Crystal record: YGeTe (P4/nmm)

This crystal was modelled from ScGeTe (P4/nmm) by replacing Sc by Y.

How was it computed?
We optimised the atoms and lattice with plane-wave PBEsol in our DFT code, keeping the symmetry. For comparison we relaxed it with the machine-learned potential PET-MAD-S 1.6.

Computing times, on virtual CPUs of a shared Intel Xeon server
Method | k-points | One run
PBEsol (our DFT code) | 10×10×5 | 68 s on 1 CPU
r2SCAN (VASP) | 10×10×5 | not given
TM (VASP) | 10×10×5 | not given
HSE06 (our DFT code) | 6×6×3 | 80 s on 2 CPUs
PET-MAD-S 1.6 | n/a | under 1 s on 1 CPU
One run is the wall time to compute the 6-atom cell from scratch, at fixed geometry with those k-points, plus any analysis of its bands, orbitals and charges, which differs between methods.

The plasma energy is the unscreened one, from the bands' slopes on the Fermi surface, which was sampled on a fine grid of its own, and not on the k-mesh. It is not the plasmon's energy, which is shifted by transitions between bands. Among metals that have been measured, Drude fits to optical data mostly come within 10% of such values for simple and noble metals. They are up to about 40% lower for transition metals and their compounds, and lower still for strongly correlated ones. The mean over directions is a root mean square, and can be far from the value in any one direction: here the values in the basal plane and along c differ by a factor of up to 1.8. The resistivity is only the part that phonons cause in a perfect, ordered crystal, by the Boltzmann equation with harmonic phonons and no thermal expansion. In tests, half of 74 compounds measured 1.1 to 2 times r2SCAN's value, or 1.2 to 2.1 times PBEsol's, in part from their defects. A quarter measured more, carbides often several times as much, and a few about a third less than was computed. The mean over directions is the inverse of the mean conductivity, and is near a polycrystal's value.

Where are the atoms?
The crystal is tetragonal (P4/nmm). Its primitive cell in JSON:
{"lattice_angstrom": [[3.9897, 0.0, 0.0], [0.0, 3.9897, 0.0], [0.0, 0.0, 9.1392]], "species": ["Y", "Y", "Ge", "Ge", "Te", "Te"], "fractional": [[0.5, 0.0, 0.2599], [0.0, 0.5, 0.7401], [0.0, 0.0, 0.0], [0.5, 0.5, 0.0], [0.5, 0.0, 0.6236], [0.0, 0.5, 0.3764]]}

What does the calculation predict?
Property | PBEsol | PET-MAD-S 1.6
Formation energy (eV/atom) | −0.981 | −1.064
Volume per atom (Å³) | 24.25 | 25.56
Resistivity from phonons at 300 K (mean over directions), in μΩ cm | 48.9 | n/a
Drude plasma energy (mean over directions), in eV | 5.18 | n/a

It has no band gap in PBEsol, and the states at the Fermi level are mainly Ge p, Y d and Te p.

What is known of its stability?
At 0 K, PBEsol finds no imaginary vibration in a supercell of 192 atoms.